Computed properties of GaAl4B3P8 (Cm)

The starting structure is that of AlP (F-43m), with 3/8 of the Al replaced by B and 1/8 of the Al replaced by Ga in one ordered arrangement.

We optimised the atoms and lattice with plane-wave r2SCAN in VASP, keeping the symmetry. For comparison we relaxed it with PBEsol (VASP) and the machine-learned potential PET-MAD-S 1.6.

Computing times, on virtual CPUs of a shared Intel Xeon server
Method | k-points | One run
r2SCAN (VASP) | 4×4×5 | not given
PBEsol (VASP) | 4×4×5 | not given
r2SCAN+D3(BJ) (GPAW) | 4×4×5 | 6.1 min on 6 CPUs
PET-MAD-S 1.6 | n/a | under 1 s on 1 CPU
One run is the wall time to compute the 16-atom cell from scratch, at fixed geometry with those k-points, plus any analysis of its bands, orbitals and charges, which differs between methods.

The formation energy's elemental references include orthorhombic P.

The crystal is monoclinic (Cm). Its primitive cell in extended XYZ format, in Å:
16
Lattice="6.343 -3.6302 0.0356 6.343 3.6302 0.0356 -2.0807 0 5.8981" pbc="T T T"
B 5.336 -1.876 2.969
B 0.019 0 0.032
B 5.336 1.876 2.969
Al 3.19 -1.801 0.025
Al 8.482 0 3.08
Al 4.269 0 5.919
Al 3.19 1.801 0.025
P 7.212 1.824 3.668
P 8.473 0 0.82
P 4.417 0 3.518
P 7.212 -1.824 3.668
P 5.389 -1.993 0.885
P 1.909 0 0.661
P 10.721 0 3.875
P 5.389 1.993 0.885
Ga 2.116 0 2.924

Al has 4 P at 2.25 to 2.41 Å; Ga has 4 P at 2.27 to 2.38 Å; B has 4 P at 1.99 to 2.18 Å.

At 0 K, PET-MAD-S 1.6 finds no imaginary vibration in a supercell of 32 atoms.

Method | Formation energy (eV/atom) | Bulk modulus (GPa)
r2SCAN | −0.373 | n/a
PBEsol | −0.264 | n/a
PET-MAD-S 1.6 | −0.367 | 98